Trigonal YAgAu3In from first principles

YAgAu3In was built from YCu4In (F-43m) by replacing Cu by Ag, then replacing 75% of the Ag by Au in an ordered pattern.

How was it computed?
LDA: plane-wave DFT (GPAW), gave the structure
PET-OMat-S: machine-learned potential, relaxed for itself

Computing times, on virtual CPUs of a shared server
Method | k-points | One run
LDA (GPAW) | 9×9×9 | 3.2 min on 2 CPUs
PET-OMat-S | n/a | under 1 s on 1 CPU
One run is the wall time to compute the 6-atom cell from scratch, at fixed geometry with those k-points, plus any analysis of its bands, orbitals and charges, which differs between methods.

A machine-learned potential finds that this structure, once disturbed, distorts and gains at least 11 meV per atom. The density of states is a broadened average over interpolated bands, and can be 20% or more from the value at the Fermi level itself.

Where are the atoms?
data_YAgAu3In
_symmetry_space_group_name_H-M 'R3m'
_symmetry_Int_Tables_number 160
_cell_length_a 5.494
_cell_length_b 5.494
_cell_length_c 13.2
_cell_angle_alpha 90
_cell_angle_beta 90
_cell_angle_gamma 120
loop_
_atom_site_label
_atom_site_fract_x
_atom_site_fract_y
_atom_site_fract_z
Au1 0.5002 0.0004 0.1241
Ag1 0 0 0.6235
Y1 0 0 0.0014
In1 0 0 0.2529

What does the calculation predict?
Property | LDA | PET-OMat-S
Formation energy (eV/atom) | −0.461 | −0.437
Volume per atom (Å³) | 19.17 | 20.64
Density of states within 0.4 eV of E_F (states/eV per atom) | 0.21 | n/a

It has no band gap in LDA.

What is known of its stability?
At 0 K, PET-OMat-S finds it unstable, with imaginary vibration at the zone centre (down to 30i cm⁻¹).